Relaxed structures: WMnFe4

One point defect at a time was put into WMnFe4: Fe vacancy; W vacancy. The perfect cell has 24 atoms. Its lattice was held, and the atoms relaxed.

WMnFe4 (F-43m), spin-polarized, relaxed in r2SCAN (VASP):
{"group": "F-43m", "cell": {"a": 6.715}, "sites": [["Fe", "16e", 0.1247, 0.1247, 0.3753], ["Mn", "4d", 0.25, 0.25, 0.75], ["W", "4a", 0, 0, 0]]}

WMnFe4 (F-43m), spin-polarized, relaxed in PBEsol (Quantum ESPRESSO):
{"group": "F-43m", "cell": {"a": 6.542}, "sites": [["Fe", "16e", 0.1246, 0.1246, 0.3754], ["Mn", "4d", 0.25, 0.25, 0.75], ["W", "4a", 0, 0, 0]]}

A neutral Fe vacancy in WMnFe4 (F-43m), 24-atom cell, spin-polarized, relaxed in r2SCAN (VASP):
{"group": "R3m", "cell": {"a": 9.497, "c": 11.632}, "sites": [["Fe", "9b", 0.0822, 0.1643, 0.7774], ["Fe", "9b", 0.165, 0.0825, 0.477], ["Fe", "9b", 0.1675, 0.335, 0.9571], ["Fe", "18c", 0.0828, 0.4155, 0.7903], ["Mn", "3a", 0, 0, 0.255], ["Mn", "9b", 0.1727, 0.3455, 0.581], ["W", "3a", 0, 0, 0.996], ["W", "9b", 0.0128, 0.5064, 0.0016]]}

A neutral Fe vacancy in WMnFe4 (F-43m), 24-atom cell, spin-polarized, relaxed in PBEsol (Quantum ESPRESSO):
{"group": "R3m", "cell": {"a": 9.252, "c": 11.332}, "sites": [["Fe", "9b", 0.0013, 0.5007, 0.6242], ["Fe", "9b", 0.0824, 0.1649, 0.7805], ["Fe", "9b", 0.1643, 0.0821, 0.4695], ["Fe", "18c", 0.0843, 0.4169, 0.7915], ["Mn", "3a", 0, 0, 0.2548], ["Mn", "9b", 0.1684, 0.3368, 0.5818], ["W", "3a", 0, 0, 0.9967], ["W", "9b", 0.0047, 0.5023, 0.0023]]}

A neutral W vacancy in WMnFe4 (F-43m), 24-atom cell, spin-polarized, relaxed in r2SCAN (VASP):
{"group": "P-43m", "cell": {"a": 6.715}, "sites": [["Fe", "4e", 0.3755, 0.3755, 0.3755], ["Fe", "12i", 0.1256, 0.1256, 0.3761], ["Mn", "4e", 0.2539, 0.2539, 0.7461], ["W", "3c", 0, 0.5, 0.5]]}

A neutral W vacancy in WMnFe4 (F-43m), 24-atom cell, spin-polarized, relaxed in PBEsol (Quantum ESPRESSO):
{"group": "P-43m", "cell": {"a": 6.542}, "sites": [["Fe", "4e", 0.3756, 0.3756, 0.3756], ["Fe", "12i", 0.1244, 0.1244, 0.3751], ["Mn", "4e", 0.2479, 0.2479, 0.7521], ["W", "3c", 0, 0.5, 0.5]]}
